Crystal record: Pb4ZnSeTe4 (R3m)

The starting structure is that of PbTe (Fm-3m), with 1/5 of the Te replaced by Se and 1/5 of the Pb replaced by Zn in one ordered arrangement.

The geometry is from PBEsol (VASP, 500 eV cutoff) under symmetry constraints. Single-point runs followed with the hybrid HSE06 (VASP). Values from the machine-learned potential PET-MAD-S 1.6 and r2SCAN (VASP) follow a separate relaxation.

Computing times, on virtual CPUs of a shared Intel Xeon server
Method | k-points | One run
PBEsol (VASP) | 6×6×6 | 69 s on 6 CPUs
r2SCAN (VASP) | 6×6×6 | 3.9 min on 12 CPUs
TASK (VASP) | 6×6×6 | 7.4 min on 2 CPUs
HSE06 (VASP) | 3×3×3 | 9.9 min on 8 CPUs
HSEsol (VASP) | 3×3×3 | 10 min on 8 CPUs
PET-MAD-S 1.6 | n/a | under 1 s on 1 CPU
One run is the wall time to compute the 10-atom cell from scratch, at fixed geometry with those k-points, plus any analysis of its bands, orbitals and charges, which differs between methods.

A machine-learned potential finds that this structure, once disturbed, distorts and gains at least 61 meV per atom. Spin-orbit coupling is left out of the properties listed below, though the crystal holds Pb and Te. A review of the runs doubts the band gap, harmonic-mean electron mass and harmonic-mean hole mass from r2SCAN (VASP), as this method may have relaxed the cell to another structure than the given one.

The crystal is trigonal (R3m). Its primitive cell in extended XYZ format, in Å:
10
Lattice="2.1979 3.8069 0 -2.1979 3.8069 0 0 -2.538 18.1005" pbc="T T T"
Zn 0 0 16.274
Se 0 5.076 17.84
Te 0 2.538 15.083
Te 0 0 11.143
Te 0 5.076 7.269
Te 0 2.538 3.388
Pb 0 5.076 12.958
Pb 0 2.538 9.087
Pb 0 0 5.197
Pb 0 5.076 1.314

Zn has 3 Se at 2.98 and 3 Te at 2.80 Å.

Property | Method and value
Band gap (eV) | PBEsol gives 0.19, HSE06 gives 0.56, r2SCAN gives 0.79
Formation energy (eV/atom) | PBEsol gives −0.329, PET-MAD-S 1.6 gives −0.474, r2SCAN gives −0.460
Volume per atom (Å³) | PBEsol gives 30.29, PET-MAD-S 1.6 gives 32.48, r2SCAN gives 32.61
Harmonic-mean electron mass (m_e) | r2SCAN gives 0.187
Harmonic-mean hole mass (m_e) | r2SCAN gives 2.08

At 0 K, PET-MAD-S 1.6 finds it unstable, with imaginary vibration at the zone centre (down to 32i cm⁻¹).